Relaxed structures: Zr3Pd2Zn

In Zr3Pd2Zn, every Zr atom was replaced by Ti, Hf or Ta. Each began in the structure of Zr3Pd2Zn, and the atoms and the lattice relaxed within its symmetry.

Zr3Pd2Zn (P4mm), relaxed in r2SCAN+D3(BJ):
{"group": "P4mm", "cell": {"a": 3.271, "c": 10.185}, "sites": [["Pd", "1a", 0, 0, 0.7048], ["Pd", "1b", 0.5, 0.5, 0.177], ["Zn", "1b", 0.5, 0.5, 0.8346], ["Zr", "1a", 0, 0, 0.3411], ["Zr", "1a", 0, 0, 0.9987], ["Zr", "1b", 0.5, 0.5, 0.543]]}

Ti3Pd2Zn (P4mm), spin-polarized, relaxed in PBEsol:
{"group": "P4mm", "cell": {"a": 3.088, "c": 9.506}, "sites": [["Pd", "1a", 0, 0, 0.6887], ["Pd", "1b", 0.5, 0.5, 0.1823], ["Ti", "1a", 0, 0, 0.0078], ["Ti", "1a", 0, 0, 0.3496], ["Ti", "1b", 0.5, 0.5, 0.5286], ["Zn", "1b", 0.5, 0.5, 0.8422]]}

Ti3Pd2Zn (P4mm), spin-polarized, relaxed in r2SCAN+D3(BJ):
{"group": "P4mm", "cell": {"a": 3.068, "c": 9.675}, "sites": [["Pd", "1a", 0, 0, 0.6885], ["Pd", "1b", 0.5, 0.5, 0.185], ["Ti", "1a", 0, 0, 0.007], ["Ti", "1a", 0, 0, 0.3501], ["Ti", "1b", 0.5, 0.5, 0.5285], ["Zn", "1b", 0.5, 0.5, 0.8402]]}

Hf3Pd2Zn (P4mm), relaxed in PBEsol:
{"group": "P4mm", "cell": {"a": 3.248, "c": 9.977}, "sites": [["Hf", "1a", 0, 0, 0.0014], ["Hf", "1a", 0, 0, 0.3425], ["Hf", "1b", 0.5, 0.5, 0.5412], ["Pd", "1a", 0, 0, 0.7042], ["Pd", "1b", 0.5, 0.5, 0.1726], ["Zn", "1b", 0.5, 0.5, 0.8373]]}

Hf3Pd2Zn (P4mm), relaxed in r2SCAN+D3(BJ):
{"group": "P4mm", "cell": {"a": 3.254, "c": 10.006}, "sites": [["Hf", "1a", 0, 0, 0.0009], ["Hf", "1a", 0, 0, 0.3428], ["Hf", "1b", 0.5, 0.5, 0.5418], ["Pd", "1a", 0, 0, 0.7053], ["Pd", "1b", 0.5, 0.5, 0.1705], ["Zn", "1b", 0.5, 0.5, 0.838]]}

Ta3Pd2Zn (P4mm), relaxed in PBEsol:
{"group": "P4mm", "cell": {"a": 2.817, "c": 11.916}, "sites": [["Pd", "1a", 0, 0, 0.6979], ["Pd", "1b", 0.5, 0.5, 0.1751], ["Ta", "1a", 0, 0, 0.0064], ["Ta", "1a", 0, 0, 0.3455], ["Ta", "1b", 0.5, 0.5, 0.5312], ["Zn", "1b", 0.5, 0.5, 0.8431]]}

Ta3Pd2Zn (P4mm), relaxed in r2SCAN+D3(BJ):
{"group": "P4mm", "cell": {"a": 2.819, "c": 11.924}, "sites": [["Pd", "1a", 0, 0, 0.6989], ["Pd", "1b", 0.5, 0.5, 0.1748], ["Ta", "1a", 0, 0, 0.0054], ["Ta", "1a", 0, 0, 0.3456], ["Ta", "1b", 0.5, 0.5, 0.5314], ["Zn", "1b", 0.5, 0.5, 0.843]]}

Ta3Pd2Zn (P4mm), held on the lattice of Zr3Pd2Zn, relaxed in r2SCAN:
{"group": "P4mm", "cell": {"a": 3.289, "c": 10.249}, "sites": [["Pd", "1a", 0, 0, 0.6801], ["Pd", "1b", 0.5, 0.5, 0.2048], ["Ta", "1a", 0, 0, 0.0033], ["Ta", "1a", 0, 0, 0.3471], ["Ta", "1b", 0.5, 0.5, 0.5269], ["Zn", "1b", 0.5, 0.5, 0.837]]}

Ta3Pd2Zn (P4mm), held on the lattice of Zr3Pd2Zn, relaxed in PBEsol:
{"group": "P4mm", "cell": {"a": 3.259, "c": 10.142}, "sites": [["Pd", "1a", 0, 0, 0.6824], ["Pd", "1b", 0.5, 0.5, 0.2018], ["Ta", "1a", 0, 0, 0.0036], ["Ta", "1a", 0, 0, 0.3468], ["Ta", "1b", 0.5, 0.5, 0.5274], ["Zn", "1b", 0.5, 0.5, 0.8372]]}

Ta3Pd2Zn (P4mm), held on the lattice of Zr3Pd2Zn, relaxed in r2SCAN+D3(BJ):
{"group": "P4mm", "cell": {"a": 3.271, "c": 10.184}, "sites": [["Pd", "1a", 0, 0, 0.6822], ["Pd", "1b", 0.5, 0.5, 0.2031], ["Ta", "1a", 0, 0, 0.0027], ["Ta", "1a", 0, 0, 0.3471], ["Ta", "1b", 0.5, 0.5, 0.5275], ["Zn", "1b", 0.5, 0.5, 0.8368]]}
